Relaxed structures: Pd5PbGe

In Pd5PbGe, every Ge atom was replaced by Si, Ga or Sn. Each began in the structure of Pd5PbGe, and the atoms and the lattice relaxed within its symmetry.

Pd5PbGe (R3m), unstable to distortion according to a learned potential, relaxed in PBEsol (CP2K):
{"group": "R3m", "cell": {"a": 4.51, "c": 20.644}, "sites": [["Ge", "3a", 0, 0, 0.0012], ["Pb", "3a", 0, 0, 0.4879], ["Pd", "3a", 0, 0, 0.1207], ["Pd", "3a", 0, 0, 0.2626], ["Pd", "3a", 0, 0, 0.6225], ["Pd", "3a", 0, 0, 0.7477], ["Pd", "3a", 0, 0, 0.8823]]}

Pd5PbSi (R3m), unstable to distortion according to a learned potential, relaxed in PBEsol (CP2K):
{"group": "R3m", "cell": {"a": 4.31, "c": 21.825}, "sites": [["Pb", "3a", 0, 0, 0.485], ["Pd", "3a", 0, 0, 0.0991], ["Pd", "3a", 0, 0, 0.336], ["Pd", "3a", 0, 0, 0.6104], ["Pd", "3a", 0, 0, 0.7314], ["Pd", "3a", 0, 0, 0.8769], ["Si", "3a", 0, 0, 0.9862]]}

Pd5PbGa (R3m), unstable to distortion according to a learned potential, relaxed in PBEsol (CP2K):
{"group": "R3m", "cell": {"a": 4.4, "c": 20.451}, "sites": [["Ga", "3a", 0, 0, 0.9982], ["Pb", "3a", 0, 0, 0.4524], ["Pd", "3a", 0, 0, 0.1722], ["Pd", "3a", 0, 0, 0.3135], ["Pd", "3a", 0, 0, 0.5894], ["Pd", "3a", 0, 0, 0.7219], ["Pd", "3a", 0, 0, 0.8774]]}

Pd5PbSn (R3m), unstable to distortion according to a learned potential, relaxed in PBEsol (CP2K):
{"group": "R3m", "cell": {"a": 4.526, "c": 21.289}, "sites": [["Pb", "3a", 0, 0, 0.5125], ["Pd", "3a", 0, 0, 0.1224], ["Pd", "3a", 0, 0, 0.2554], ["Pd", "3a", 0, 0, 0.3812], ["Pd", "3a", 0, 0, 0.7387], ["Pd", "3a", 0, 0, 0.8698], ["Sn", "3a", 0, 0, 0.995]]}

Pd5PbSi (R3m), held on the lattice of Pd5PbGe, relaxed in PBE (VASP):
{"group": "R3m", "cell": {"a": 4.549, "c": 20.893}, "sites": [["Pb", "3a", 0, 0, 0.5194], ["Pd", "3a", 0, 0, 0.1251], ["Pd", "3a", 0, 0, 0.2638], ["Pd", "3a", 0, 0, 0.3896], ["Pd", "3a", 0, 0, 0.6642], ["Pd", "3a", 0, 0, 0.8996], ["Si", "3a", 0, 0, 0.0134]]}

Pd5PbSi (R3m), held on the lattice of Pd5PbGe, relaxed in PBEsol (CP2K):
{"group": "R3m", "cell": {"a": 4.51, "c": 20.644}, "sites": [["Pb", "3a", 0, 0, 0.4805], ["Pd", "3a", 0, 0, 0.1013], ["Pd", "3a", 0, 0, 0.3354], ["Pd", "3a", 0, 0, 0.6105], ["Pd", "3a", 0, 0, 0.736], ["Pd", "3a", 0, 0, 0.8744], ["Si", "3a", 0, 0, 0.9869]]}
